Relaxed structures: In4P3As

In In4P3As, every In atom was replaced by Al, Ga or Sb. Each began in the structure of In4P3As, and the atoms and the lattice relaxed within its symmetry.

In4P3As (Amm2), relaxed in LDA (Quantum ESPRESSO):
{"group": "Amm2", "cell": {"a": 4.153, "b": 8.308, "c": 11.749}, "sites": [["As", "2b", 0.5, 0, 0.3746], ["In", "2a", 0, 0, 0.5045], ["In", "2a", 0, 0, 0.9997], ["In", "4e", 0.5, 0.2453, 0.7479], ["P", "2b", 0.5, 0, 0.8753], ["P", "4d", 0, 0.2493, 0.125]]}

Ga4P3As (Amm2), relaxed in LDA (Quantum ESPRESSO):
{"group": "Amm2", "cell": {"a": 3.849, "b": 7.7, "c": 10.89}, "sites": [["As", "2b", 0.5, 0, 0.3748], ["Ga", "2a", 0, 0, 0.5049], ["Ga", "2a", 0, 0, 0.9997], ["Ga", "4e", 0.5, 0.2449, 0.7477], ["P", "2b", 0.5, 0, 0.8751], ["P", "4d", 0, 0.2497, 0.125]]}

Sb4P3As (Amm2), held on the lattice of In4P3As, relaxed in LDA (Quantum ESPRESSO):
{"group": "Amm2", "cell": {"a": 4.153, "b": 8.309, "c": 11.743}, "sites": [["As", "2b", 0.5, 0, 0.2704], ["P", "2b", 0.5, 0, 0.9575], ["P", "4d", 0, 0.1428, 0.6205], ["Sb", "2a", 0, 0, 0.0871], ["Sb", "2a", 0, 0, 0.4189], ["Sb", "4e", 0.5, 0.1728, 0.7626]]}
